Relaxed structures: MgZn3O4

Biaxial strain was applied to MgZn3O4 in the (001) plane. Positive strain is tensile. The atoms and the rest of the lattice relaxed, so that the only stress is the imposed one.

MgZn3O4 (Pmm2), relaxed in PBE (VASP):
{"group": "Pmm2", "cell": {"a": 3.277, "b": 6.537, "c": 4.605}, "sites": [["Mg", "1d", 0.5, 0.5, 0.4957], ["O", "1a", 0, 0, 0.2506], ["O", "1b", 0, 0.5, 0.2545], ["O", "2h", 0.5, 0.2532, 0.7478], ["Zn", "1c", 0.5, 0, 0.5039], ["Zn", "2g", 0, 0.2508, 0.9998]]}

MgZn3O4 (Pmm2), relaxed in SCAN (VASP):
{"group": "Pmm2", "cell": {"a": 3.229, "b": 6.446, "c": 4.525}, "sites": [["Mg", "1d", 0.5, 0.5, 0.4955], ["O", "1a", 0, 0, 0.251], ["O", "1b", 0, 0.5, 0.2527], ["O", "2h", 0.5, 0.2528, 0.7482], ["Zn", "1c", 0.5, 0, 0.5047], ["Zn", "2g", 0, 0.2502, 0.9999]]}

MgZn3O4 (Pmm2), relaxed in BLYP+D3 (SIESTA):
{"group": "Pmm2", "cell": {"a": 3.297, "b": 6.572, "c": 4.609}, "sites": [["Mg", "1d", 0.5, 0.5, 0.4954], ["O", "1a", 0, 0, 0.2505], ["O", "1b", 0, 0.5, 0.2549], ["O", "2h", 0.5, 0.2533, 0.7478], ["Zn", "1c", 0.5, 0, 0.5044], ["Zn", "2g", 0, 0.2512, 0.9996]]}

MgZn3O4 (Pmm2), -1.5% biaxial strain in the (001) plane, relaxed in PBE (VASP):
{"group": "Pmm2", "cell": {"a": 3.228, "b": 6.439, "c": 4.705}, "sites": [["Mg", "1d", 0.5, 0.5, 0.496], ["O", "1a", 0, 0, 0.2505], ["O", "1b", 0, 0.5, 0.2547], ["O", "2h", 0.5, 0.2533, 0.7478], ["Zn", "1c", 0.5, 0, 0.5035], ["Zn", "2g", 0, 0.2511, 0.9998]]}

MgZn3O4 (Pmm2), -1.5% biaxial strain in the (001) plane, relaxed in SCAN (VASP):
{"group": "Pmm2", "cell": {"a": 3.181, "b": 6.351, "c": 4.628}, "sites": [["Mg", "1d", 0.5, 0.5, 0.4968], ["O", "1a", 0, 0, 0.2504], ["O", "1b", 0, 0.5, 0.2537], ["O", "2h", 0.5, 0.2525, 0.7484], ["Zn", "1c", 0.5, 0, 0.5025], ["Zn", "2g", 0, 0.2506, 0.9999]]}

MgZn3O4 (Pmm2), -1.5% biaxial strain in the (001) plane, relaxed in BLYP+D3 (SIESTA):
{"group": "Pmm2", "cell": {"a": 3.247, "b": 6.472, "c": 4.724}, "sites": [["Mg", "1d", 0.5, 0.5, 0.4962], ["O", "1a", 0, 0, 0.2502], ["O", "1b", 0, 0.5, 0.2551], ["O", "2h", 0.5, 0.2531, 0.7479], ["Zn", "1c", 0.5, 0, 0.5029], ["Zn", "2g", 0, 0.2514, 0.9998]]}

MgZn3O4 (Pmm2), -0.75% biaxial strain in the (001) plane, relaxed in PBE (VASP):
{"group": "Pmm2", "cell": {"a": 3.252, "b": 6.488, "c": 4.656}, "sites": [["Mg", "1d", 0.5, 0.5, 0.4959], ["O", "1a", 0, 0, 0.2505], ["O", "1b", 0, 0.5, 0.2546], ["O", "2h", 0.5, 0.2532, 0.7478], ["Zn", "1c", 0.5, 0, 0.5037], ["Zn", "2g", 0, 0.2509, 0.9998]]}

MgZn3O4 (Pmm2), -0.75% biaxial strain in the (001) plane, relaxed in SCAN (VASP):
{"group": "Pmm2", "cell": {"a": 3.206, "b": 6.399, "c": 4.578}, "sites": [["Mg", "1d", 0.5, 0.5, 0.4961], ["O", "1a", 0, 0, 0.2504], ["O", "1b", 0, 0.5, 0.2535], ["O", "2h", 0.5, 0.2528, 0.7483], ["Zn", "1c", 0.5, 0, 0.5038], ["Zn", "2g", 0, 0.2509, 0.9998]]}

MgZn3O4 (Pmm2), -0.75% biaxial strain in the (001) plane, relaxed in BLYP+D3 (SIESTA):
{"group": "Pmm2", "cell": {"a": 3.272, "b": 6.521, "c": 4.666}, "sites": [["Mg", "1d", 0.5, 0.5, 0.4956], ["O", "1a", 0, 0, 0.2505], ["O", "1b", 0, 0.5, 0.2549], ["O", "2h", 0.5, 0.2533, 0.7478], ["Zn", "1c", 0.5, 0, 0.504], ["Zn", "2g", 0, 0.2513, 0.9997]]}

MgZn3O4 (Pmm2), +0.75% biaxial strain in the (001) plane, relaxed in PBE (VASP):
{"group": "Pmm2", "cell": {"a": 3.302, "b": 6.586, "c": 4.553}, "sites": [["Mg", "1d", 0.5, 0.5, 0.4956], ["O", "1a", 0, 0, 0.2507], ["O", "1b", 0, 0.5, 0.2544], ["O", "2h", 0.5, 0.2531, 0.7479], ["Zn", "1c", 0.5, 0, 0.504], ["Zn", "2g", 0, 0.2506, 0.9998]]}

MgZn3O4 (Pmm2), +0.75% biaxial strain in the (001) plane, relaxed in SCAN (VASP):
{"group": "Pmm2", "cell": {"a": 3.254, "b": 6.496, "c": 4.47}, "sites": [["Mg", "1d", 0.5, 0.5, 0.4958], ["O", "1a", 0, 0, 0.2511], ["O", "1b", 0, 0.5, 0.2529], ["O", "2h", 0.5, 0.2526, 0.7485], ["Zn", "1c", 0.5, 0, 0.5044], ["Zn", "2g", 0, 0.2501, 0.9994]]}

MgZn3O4 (Pmm2), +0.75% biaxial strain in the (001) plane, relaxed in BLYP+D3 (SIESTA):
{"group": "Pmm2", "cell": {"a": 3.321, "b": 6.62, "c": 4.549}, "sites": [["Mg", "1d", 0.5, 0.5, 0.4952], ["O", "1a", 0, 0, 0.2509], ["O", "1b", 0, 0.5, 0.2547], ["O", "2h", 0.5, 0.2533, 0.7478], ["Zn", "1c", 0.5, 0, 0.5048], ["Zn", "2g", 0, 0.2509, 0.9995]]}

MgZn3O4 (Pmm2), +1.5% biaxial strain in the (001) plane, relaxed in PBE (VASP):
{"group": "Pmm2", "cell": {"a": 3.326, "b": 6.635, "c": 4.5}, "sites": [["Mg", "1d", 0.5, 0.5, 0.4955], ["O", "1a", 0, 0, 0.2508], ["O", "1b", 0, 0.5, 0.2543], ["O", "2h", 0.5, 0.253, 0.7479], ["Zn", "1c", 0.5, 0, 0.5041], ["Zn", "2g", 0, 0.2505, 0.9998]]}

MgZn3O4 (Pmm2), +1.5% biaxial strain in the (001) plane, relaxed in SCAN (VASP):
{"group": "Pmm2", "cell": {"a": 3.278, "b": 6.544, "c": 4.412}, "sites": [["Mg", "1d", 0.5, 0.5, 0.4951], ["O", "1a", 0, 0, 0.2515], ["O", "1b", 0, 0.5, 0.2525], ["O", "2h", 0.5, 0.2528, 0.7483], ["Zn", "1c", 0.5, 0, 0.5062], ["Zn", "2g", 0, 0.2499, 0.999]]}

MgZn3O4 (Pmm2), +1.5% biaxial strain in the (001) plane, relaxed in BLYP+D3 (SIESTA):
{"group": "Pmm2", "cell": {"a": 3.346, "b": 6.669, "c": 4.483}, "sites": [["Mg", "1d", 0.5, 0.5, 0.4961], ["O", "1a", 0, 0, 0.2503], ["O", "1b", 0, 0.5, 0.2554], ["O", "2h", 0.5, 0.253, 0.7479], ["Zn", "1c", 0.5, 0, 0.5035], ["Zn", "2g", 0, 0.2511, 0.9995]]}

MgZn3O4 (Pmm2), +1.5% biaxial strain in the (001) plane, other dimensions held, relaxed in PBE (VASP):
{"group": "Pmm2", "cell": {"a": 3.326, "b": 6.635, "c": 4.605}, "sites": [["Mg", "1d", 0.5, 0.5, 0.4956], ["O", "1a", 0, 0, 0.2508], ["O", "1b", 0, 0.5, 0.254], ["O", "2h", 0.5, 0.2529, 0.748], ["Zn", "1c", 0.5, 0, 0.5039], ["Zn", "2g", 0, 0.2505, 0.9998]]}

MgZn3O4 (Pmm2), +1.5% biaxial strain in the (001) plane, other dimensions held, relaxed in SCAN (VASP):
{"group": "Pmm2", "cell": {"a": 3.278, "b": 6.544, "c": 4.527}, "sites": [["Mg", "1d", 0.5, 0.5, 0.4962], ["O", "1a", 0, 0, 0.2507], ["O", "1b", 0, 0.5, 0.2526], ["O", "2h", 0.5, 0.2521, 0.7484], ["Zn", "1c", 0.5, 0, 0.503], ["Zn", "2g", 0, 0.2501, 0.0003]]}

MgZn3O4 (Pmm2), +1.5% biaxial strain in the (001) plane, other dimensions held, relaxed in BLYP+D3 (SIESTA):
{"group": "Pmm2", "cell": {"a": 3.346, "b": 6.669, "c": 4.611}, "sites": [["Mg", "1d", 0.5, 0.5, 0.4964], ["O", "1a", 0, 0, 0.2504], ["O", "1b", 0, 0.5, 0.2549], ["O", "2h", 0.5, 0.2527, 0.7481], ["Zn", "1c", 0.5, 0, 0.5026], ["Zn", "2g", 0, 0.2511, 0.9998]]}
